Monoclinic Al5Co2MnPtAu from first principles

Al5Co2MnPtAu was modelled from Fe5Co2Pt2Ni (P2/m; itself made from CoFe by substitution) by replacing 50% of the Pt by Mn in an ordered pattern, then replacing Fe by Al, then replacing Ni by Au.

The geometry is from PBEsol (VASP, 500 eV cutoff) under symmetry constraints. Values from the machine-learned potential PET-OMat-S follow a separate relaxation.

Computing times, on virtual CPUs of a shared server
Method | k-points | One run
PBEsol (VASP) | 5×10×5 | 4 min on 4 CPUs
TPSS (VASP) | 5×10×5 | 70 min on 4 CPUs
PET-OMat-S | n/a | under 1 s on 1 CPU
One run is the wall time to compute the 10-atom cell from scratch, at fixed geometry with those k-points, plus any analysis of its bands, orbitals and charges, which differs between methods.

The density of states is a broadened average over interpolated bands, and can be 20% or more from the value at the Fermi level itself. The formation energy's elemental references include antiferromagnetic fcc Mn. The spins were started parallel, and another order may lie lower.

Property | PBEsol | PET-OMat-S
Formation energy (eV/atom) | −0.538 | −0.529
Spin moment per atom (μB) | 0.13 | n/a
Volume per atom (Å³) | 13.00 | 13.45
Bulk modulus (GPa) | n/a | 139
Density of states at E_F (states/eV per atom) | 0.46 | n/a

It has no band gap in PBEsol, and the states at the Fermi level are mainly Co d and Mn d.

At 0 K, PET-OMat-S finds no imaginary vibration in a supercell of 80 atoms.

The crystal is monoclinic (Pm). Its primitive cell in extended XYZ format, in Å:
10
Lattice="7.1001 0 0.3794 0 2.823 0 0.3777 0 6.5065" pbc="T T T"
Al 4.65 0 5.501
Al 2.719 0 1.264
Al 1.425 0 3.934
Al 0.1 0 0.008
Al 6.07 0 3.056
Co 0.837 1.412 1.971
Co 6.663 1.412 4.99
Au 3.655 1.412 3.407
Mn 2.442 1.412 5.82
Pt 5.088 1.412 1.035